Crystal record: Rb2NbSeCl5 (I4mm)

The starting structure is a calculated one from the Alexandria database (agm005167938).

Structure relaxed by HSE06 in the program VASP. Also run on that structure: LAK (VASP). Relaxed separately: r2SCAN (VASP) and the machine-learned potential PET-MAD-S 1.6.

Computing times, on virtual CPUs of a shared AMD EPYC server
Method | k-points | One run
HSE06 (VASP) | 2×2×2 | not given
r2SCAN (VASP) | 5×5×5 | not given
LAK (VASP) | 5×5×5 | not given
r2SCANh (VASP) | 3×3×3 | not given
PET-MAD-S 1.6 | n/a | under 1 s on 1 CPU
PBEsol+DMFT (w2dynamics) | 6×6×6 | 27 min on 8 CPUs
One run is the wall time to compute the 9-atom cell from scratch, at fixed geometry with those k-points, plus any analysis of its bands, orbitals and charges, which differs between methods. Semilocal runs correct the energies, forces and stresses of HSE06 (VASP) for a coarse k-mesh, and a single run's time leaves them out. DMFT's k-points and times are for primitive cells, which can have fewer atoms, and one run covers its bands and all the iterations of its loop.

Optical values are for the mean permittivity over polarisations, from direct transitions, broadened by 0.1 eV or more, and lack excitons, local fields and phonons. They have a k-mesh of their own (8×8×8), which can leave them a few per cent off. For HSE06 they come from its own bands, often on a coarser mesh. The onset of absorption is not the band gap. In tests on known crystals, it was typically 23% too low in PBEsol and 8% too low in r2SCAN, but 9% too high with the hybrid HSE06. In tests on transparent crystals, the index at 589 nm was typically 11% too high in PBEsol and 6% too high in r2SCAN, and 3 or 4% off with the hybrid HSE06. The HSE06 k-mesh is coarse, which can put its gap about 0.05 eV off.

The crystal is tetragonal (I4mm). Its primitive cell in extended XYZ format, in Å:
9
Lattice="-3.6218 3.6218 5.2479 3.6218 -3.6218 5.2479 3.6218 3.6218 -5.2479" pbc="T T T"
Cl 0 0 4.986
Cl 1.69 1.69 2.654
Cl -1.69 1.69 2.654
Cl 1.932 1.932 -2.594
Cl 1.69 -1.69 2.654
Se 0 0 0.084
Rb 3.622 0 5.247
Rb 0 3.622 5.247
Nb 0 0 2.397

Nb has 5 Cl at 2.40 to 2.59 and 1 Se at 2.31 Å.

At 0 K, PET-MAD-S 1.6 finds no imaginary vibration in a supercell of 72 atoms.

Property | Method and value
Band gap (eV) | HSE06 gives 2.70, r2SCAN gives 1.81, LAK gives 2.05
Formation energy (eV/atom) | HSE06 gives −1.632, r2SCAN gives −1.783, PET-MAD-S 1.6 gives −1.793
Volume per atom (Å³) | HSE06 gives 30.60, r2SCAN gives 29.29, PET-MAD-S 1.6 gives 29.13
Onset of strong absorption (10 per μm), in eV | HSE06 gives 3.17, r2SCAN gives 2.43, LAK gives 2.61
Reflectance at 589 nm (%) | HSE06 gives 11.6, r2SCAN gives 17.6, LAK gives 14.8
Refractive index at 589 nm | HSE06 gives 2.03, r2SCAN gives 2.44, LAK gives 2.25

In HSE06 the gap is nearly direct; the valence edge is mainly Se p and Cl p; the conduction edge is mainly Nb d. PBEsol in the program VASP disagrees on the reflectance at 589 nm, giving 24.1%. Dynamical mean-field theory (PBEsol+DMFT in w2dynamics; U = 3.1 eV and J = 0.48 eV on Nb d; a static U of 4 eV on Cl p and 3 eV on Se p) describes the paramagnet at 600 K. Such results depend on U and J, and a gap is typically 0.6 eV off. The paramagnet is an insulator, whose states are 13% Nb d just below the gap and 77% just above. It has a gap of about 1.7 eV and no large unscreened d moment.